Relaxed structures: Ti4Hf3C3N4

The amount of O in Ti4Hf3C3N4 was varied, by putting it in place of one N atom (site 2 of 4) in cells of 28 and 14 atoms. In each cell the atoms and the lattice relaxed.

Ti4Hf3C3N4 (I4mm), relaxed in PBEsol:
{"group": "I4mm", "cell": {"a": 3.119, "c": 30.577}, "sites": [["C", "2a", 0, 0, 0.074], ["C", "2a", 0, 0, 0.3565], ["C", "2a", 0, 0, 0.4956], ["Hf", "2a", 0, 0, 0.5729], ["Hf", "2a", 0, 0, 0.7166], ["Hf", "2a", 0, 0, 0.9967], ["N", "2a", 0, 0, 0.216], ["N", "2a", 0, 0, 0.645], ["N", "2a", 0, 0, 0.788], ["N", "2a", 0, 0, 0.9247], ["Ti", "2a", 0, 0, 0.143], ["Ti", "2a", 0, 0, 0.2896], ["Ti", "2a", 0, 0, 0.4248], ["Ti", "2a", 0, 0, 0.8565]]}

Ti4Hf3C3N4 (I4mm), relaxed in HSE06:
{"group": "I4mm", "cell": {"a": 3.132, "c": 30.646}, "sites": [["C", "2a", 0, 0, 0.0743], ["C", "2a", 0, 0, 0.3565], ["C", "2a", 0, 0, 0.495], ["Hf", "2a", 0, 0, 0.573], ["Hf", "2a", 0, 0, 0.7168], ["Hf", "2a", 0, 0, 0.9967], ["N", "2a", 0, 0, 0.216], ["N", "2a", 0, 0, 0.6452], ["N", "2a", 0, 0, 0.7882], ["N", "2a", 0, 0, 0.9244], ["Ti", "2a", 0, 0, 0.1426], ["Ti", "2a", 0, 0, 0.2903], ["Ti", "2a", 0, 0, 0.4246], ["Ti", "2a", 0, 0, 0.8564]]}

Ti4Hf3C3N4 (I4mm), relaxed in HISS:
{"group": "I4mm", "cell": {"a": 3.124, "c": 30.537}, "sites": [["C", "2a", 0, 0, 0.0744], ["C", "2a", 0, 0, 0.3566], ["C", "2a", 0, 0, 0.4949], ["Hf", "2a", 0, 0, 0.5729], ["Hf", "2a", 0, 0, 0.7169], ["Hf", "2a", 0, 0, 0.9967], ["N", "2a", 0, 0, 0.2161], ["N", "2a", 0, 0, 0.6453], ["N", "2a", 0, 0, 0.7882], ["N", "2a", 0, 0, 0.9244], ["Ti", "2a", 0, 0, 0.1423], ["Ti", "2a", 0, 0, 0.2905], ["Ti", "2a", 0, 0, 0.4245], ["Ti", "2a", 0, 0, 0.8564]]}

O substituting for N (site 2 of 4) in Ti4Hf3C3N4 (I4mm), 12.5% O, relaxed in r2SCAN:
28
Lattice="-3.1389 3.1389 0 -3.139 -3.139 0 1.5695 1.5695 15.4167" pbc="T T T"
C -1.569 -1.569 0.144
Hf -3.139 0 0.096
Hf 0 0 0.104
C -1.569 1.569 0.138
Ti -1.57 -1.57 2.324
N -3.139 0 2.321
N 0 0 2.319
Ti -1.569 1.569 2.331
C -1.57 -1.57 4.421
Ti -3.139 0 4.419
Ti 0 0 4.418
C -1.569 1.569 4.414
Ti -1.569 1.569 6.415
Ti -1.569 -1.569 6.48
N -3.139 0 6.549
N 0 0 6.551
Hf -3.139 0 8.733
Hf 0 0 8.734
N -1.569 -1.569 8.756
O -1.569 1.569 8.767
N -3.139 0 10.933
N 0 0 10.932
Ti -1.569 -1.569 11.007
Ti -1.569 1.569 11.071
C -1.569 -1.569 13.141
Hf -3.139 0 13.168
Hf 0 0 13.167
C -1.569 1.569 13.151

O substituting for N (site 2 of 4) in Ti4Hf3C3N4 (I4mm), 12.5% O, relaxed in PBEsol:
28
Lattice="-3.1168 3.1168 0 -3.1169 -3.1169 0 1.5585 1.5585 15.3167" pbc="T T T"
C -1.558 -1.558 0.142
Hf -3.117 0 0.094
Hf 0 0 0.102
C -1.558 1.558 0.136
Ti -1.558 -1.558 2.302
N -3.117 0 2.307
N 0 0 2.305
Ti -1.558 1.558 2.309
C -1.558 -1.558 4.392
Ti -3.117 0 4.394
Ti 0 0 4.392
C -1.558 1.558 4.385
Ti -1.558 1.558 6.393
Ti -1.558 -1.558 6.455
N -3.117 0 6.493
N 0 0 6.495
N -1.558 -1.558 8.699
Hf -3.117 0 8.675
Hf 0 0 8.675
O -1.558 1.558 8.712
Ti -1.558 -1.558 10.925
N -3.117 0 10.87
N 0 0 10.869
Ti -1.558 1.558 10.99
C -1.558 -1.558 13.057
Hf -3.117 0 13.083
Hf 0 0 13.083
C -1.558 1.558 13.066

O substituting for N (site 2 of 4) in Ti4Hf3C3N4 (I4mm), 12.5% O, relaxed in HSE06:
28
Lattice="-3.1305 3.1305 0 -3.1304 -3.1304 0 1.5652 1.5652 15.3502" pbc="T T T"
Hf -3.13 0 0.094
Hf 0 0 0.105
C -1.565 -1.565 0.161
C -1.565 1.565 0.154
Ti -1.565 -1.565 2.315
N -3.13 0 2.319
N 0 0 2.316
Ti -1.565 1.565 2.323
C -1.565 -1.565 4.4
Ti -3.13 0 4.406
Ti 0 0 4.402
C -1.565 1.565 4.392
Ti -1.565 -1.565 6.446
Ti -1.565 1.565 6.38
N -3.13 0 6.504
N 0 0 6.507
N -1.565 -1.565 8.718
Hf -3.13 0 8.687
Hf 0 0 8.688
O -1.565 1.565 8.733
N -3.13 0 10.884
N 0 0 10.883
Ti -1.565 -1.565 10.966
Ti -1.565 1.565 11.031
C -1.565 -1.565 13.076
Hf -3.13 0 13.11
Hf 0 0 13.11
C -1.565 1.565 13.091

O substituting for N (site 2 of 4) in Ti4Hf3C3N4 (I4mm), 12.5% O, relaxed in HISS:
28
Lattice="-3.1229 3.1229 0 -3.1227 -3.1227 0 1.5614 1.5614 15.2957" pbc="T T T"
Hf -3.123 0 0.093
Hf 0 0 0.104
C -1.561 -1.561 0.166
C -1.561 1.561 0.158
Ti -1.561 -1.561 2.307
N -3.123 0 2.311
N 0 0 2.309
Ti -1.561 1.561 2.316
C -1.561 -1.561 4.384
Ti -3.123 0 4.39
Ti 0 0 4.386
C -1.561 1.561 4.374
Ti -1.561 1.561 6.348
Ti -1.561 -1.561 6.414
N -3.123 0 6.482
N 0 0 6.485
N -1.561 -1.561 8.686
Hf -3.123 0 8.656
Hf 0 0 8.657
O -1.561 1.561 8.701
N -3.123 0 10.843
N 0 0 10.842
Ti -1.561 -1.561 10.936
Ti -1.561 1.561 10.999
C -1.561 -1.561 13.027
C -1.561 1.561 13.044
Hf -3.123 0 13.066
Hf 0 0 13.065

O substituting for N (site 2 of 4) in Ti4Hf3C3N4 (I4mm), 25% O, relaxed in r2SCAN:
14
Lattice="0 -3.1387 0 -3.1387 0 0 1.5693 -1.5693 -15.4374" pbc="T T T"
C 0 -3.139 -15.292
Hf -1.569 -1.569 -15.34
Ti 0 -3.139 -13.114
N -1.569 -1.569 -13.118
C 0 -3.139 -11.021
Ti -1.569 -1.569 -11.022
Ti 0 -3.139 -9.011
N -1.569 -1.569 -8.87
O 0 -3.139 -6.673
Hf -1.569 -1.569 -6.683
N -1.569 -1.569 -4.493
Ti 0 -3.139 -4.352
C 0 -3.139 -2.264
Hf -1.569 -1.569 -2.246

O substituting for N (site 2 of 4) in Ti4Hf3C3N4 (I4mm), 25% O, relaxed in PBEsol:
14
Lattice="0 -3.1161 0 -3.1161 0 0 1.5581 -1.5581 -15.3405" pbc="T T T"
C 0 -3.116 -15.196
Hf -1.558 -1.558 -15.246
Ti 0 -3.116 -13.039
N -1.558 -1.558 -13.035
C 0 -3.116 -10.952
Ti -1.558 -1.558 -10.948
Ti 0 -3.116 -8.936
N -1.558 -1.558 -8.832
O 0 -3.116 -6.626
Hf -1.558 -1.558 -6.647
N -1.558 -1.558 -4.456
Ti 0 -3.116 -4.332
C 0 -3.116 -2.249
Hf -1.558 -1.558 -2.23

O substituting for N (site 2 of 4) in Ti4Hf3C3N4 (I4mm), 25% O, relaxed in HSE06:
14
Lattice="0 -3.1298 0 -3.1298 0 0 1.5649 -1.5649 -15.3747" pbc="T T T"
Hf -1.565 -1.565 -15.278
C 0 -3.13 -15.212
Ti 0 -3.13 -13.059
N -1.565 -1.565 -13.057
C 0 -3.13 -10.979
Ti -1.565 -1.565 -10.972
Ti 0 -3.13 -8.981
N -1.565 -1.565 -8.851
Hf -1.565 -1.565 -6.665
O 0 -3.13 -6.647
N -1.565 -1.565 -4.476
Ti 0 -3.13 -4.326
C 0 -3.13 -2.257
Hf -1.565 -1.565 -2.238

O substituting for N (site 2 of 4) in Ti4Hf3C3N4 (I4mm), 25% O, relaxed in HISS:
14
Lattice="0 -3.1226 0 -3.1226 0 0 1.5613 -1.5613 -15.3171" pbc="T T T"
Hf -1.561 -1.561 -15.221
C 0 -3.123 -15.149
Ti 0 -3.123 -13.009
N -1.561 -1.561 -13.006
C 0 -3.123 -10.94
Ti -1.561 -1.561 -10.931
Ti 0 -3.123 -8.955
N -1.561 -1.561 -8.816
O 0 -3.123 -6.623
Hf -1.561 -1.561 -6.641
N -1.561 -1.561 -4.463
Ti 0 -3.123 -4.303
C 0 -3.123 -2.249
Hf -1.561 -1.561 -2.229
